Relaxed structures: MgGdGa

The amount of Si in MgGdGa was varied, by putting it in place of one Ga atom (next to 6 Gd and 3 Mg) in cells of 27 and 18 atoms. In each cell the atoms and the lattice relaxed.

Si substituting for Ga (next to 6 Gd and 3 Mg) in MgGdGa (P-62m), 11.1% Si, spin-polarized, relaxed in PBEsol:
{"group": "R3", "cell": {"a": 12.547, "c": 13.193}, "sites": [["Ga", "3a", 0, 0, 0.4999], ["Ga", "3a", 0, 0, 0.8338], ["Ga", "9b", 0.0001, 0.3324, 0.3333], ["Ga", "9b", 0.0002, 0.6663, 0.8333], ["Gd", "9b", 0.0503, 0.8591, 0.3322], ["Gd", "9b", 0.0511, 0.8585, 0.6669], ["Gd", "9b", 0.0516, 0.8593, 0.0009], ["Mg", "9b", 0.1627, 0.4148, 0.833], ["Mg", "9b", 0.1629, 0.4154, 0.1667], ["Mg", "9b", 0.1634, 0.4145, 0.5004], ["Si", "3a", 0, 0, 0.1663]]}

Si substituting for Ga (next to 6 Gd and 3 Mg) in MgGdGa (P-62m), 16.7% Si, spin-polarized, relaxed in PBEsol:
{"group": "P-6", "cell": {"a": 7.241, "c": 8.773}, "sites": [["Ga", "1c", "1/3", "2/3", 0], ["Ga", "1d", "1/3", "2/3", 0.5], ["Ga", "1f", "2/3", "1/3", 0.5], ["Ga", "2g", 0, 0, 0.2487], ["Gd", "6l", 0.4227, 0.4223, 0.2486], ["Mg", "3j", 0.2451, 0.0004, 0], ["Mg", "3k", 0.2448, 0.0002, 0.5], ["Si", "1e", "2/3", "1/3", 0]]}
